Relaxed structures: Al3B2P2As3

Films of Al3B2P2As3 with (11-20) faces were cut to different thicknesses. Each has the bulk's composition, and bare surfaces. Indices refer to the conventional cell of the ordered crystal (R3m). The in-plane lattice was held at the bulk's, and all atoms relaxed.

The (11-20) surface of Al3B2P2As3 (R3m), 3.7 Å film, relaxed in PBE (VASP):
20
Lattice="15.6716 0 0 -0.886 6.3929 0 0 0 14.8631" pbc="T T F"
As 0.375 5.329 6.098
P 10.484 0.348 6.234
P 6.774 3.897 6.214
As 3.622 1.33 6.68
As 12.802 2.693 6.702
B 12.146 0.774 7.101
B 2.108 5.8 7.094
Al 8.761 4.758 7.156
Al 5.904 2.024 7.311
Al 15.092 3.413 7.288
Al 15.535 0.217 7.575
Al 5.461 5.22 7.552
Al 9.204 1.562 7.707
B 2.551 2.604 7.769
B 11.703 3.97 7.762
As 3.179 4.527 8.183
As 12.359 5.889 8.161
P 7.217 0.7 8.649
P 10.041 3.544 8.629
As 0.818 2.133 8.765

The (11-20) surface of Al3B2P2As3 (R3m), 5.6 Å film, relaxed in PBE (VASP):
30
Lattice="15.6716 0 0 -0.886 6.3929 0 0 0 16.7262" pbc="T T F"
As 0.36 5.559 6.067
P 6.421 4.254 6.193
P 10.489 0.349 6.264
As 3.482 1.485 6.488
Al 5.85 2.093 6.82
Al -0.426 3.402 6.829
Al 8.63 4.708 6.796
B 2.154 5.897 7.022
As 12.84 2.622 7.087
B 11.962 0.707 7.46
P 7.157 0.914 8.363
Al 9.587 1.074 8.363
As 0.844 2.057 8.363
B 2.894 2.438 8.363
P 9.869 3.446 8.363
B 11.749 3.896 8.363
As 3.16 4.649 8.363
Al 5.689 5.002 8.363
As 12.463 5.809 8.363
Al -0.638 6.053 8.363
B 11.962 0.707 9.266
As 12.84 2.622 9.639
B 2.154 5.897 9.705
Al 5.85 2.093 9.906
Al -0.426 3.402 9.897
Al 8.63 4.708 9.93
As 3.482 1.485 10.238
P 10.489 0.349 10.462
P 6.421 4.254 10.533
As 0.36 5.559 10.659

The (11-20) surface of Al3B2P2As3 (R3m), 7.5 Å film, relaxed in PBE (VASP):
40
Lattice="15.6716 0 0 -0.886 6.3929 0 0 0 18.5893" pbc="T T F"
As 0.329 5.509 6.019
P 6.552 4.163 6.132
P 10.476 0.402 6.208
As 3.434 1.487 6.649
As 12.656 2.788 6.651
Al 8.745 4.679 6.827
Al 5.816 2.101 6.932
Al 15.057 3.407 6.874
B 2.083 5.861 7.046
B 12.152 0.766 7.059
Al -0.829 6.262 8.105
Al 9.469 1.22 8.2
Al 5.663 4.989 8.168
P 7.113 0.869 8.407
B 2.763 2.498 8.443
P 9.99 3.497 8.417
B 11.94 3.806 8.414
As 3.139 4.675 8.381
As 12.331 5.976 8.377
As 0.698 2.171 8.45
As 0.255 5.368 10.139
B 2.32 5.694 10.147
P 10.433 0.301 10.173
B 12.383 0.609 10.175
As 3.582 1.479 10.209
As 12.774 2.779 10.213
P 6.67 4.065 10.182
Al 6.106 1.792 10.421
Al 9.026 4.417 10.389
Al -0.386 3.066 10.485
B 2.526 2.664 11.543
B 11.709 3.963 11.531
Al 15.5 0.21 11.715
Al 5.373 5.298 11.657
Al 9.188 1.482 11.762
As 2.991 4.684 11.94
As 12.213 5.984 11.938
P 10.033 3.598 12.381
P 6.995 0.967 12.458
As 0.772 2.313 12.57
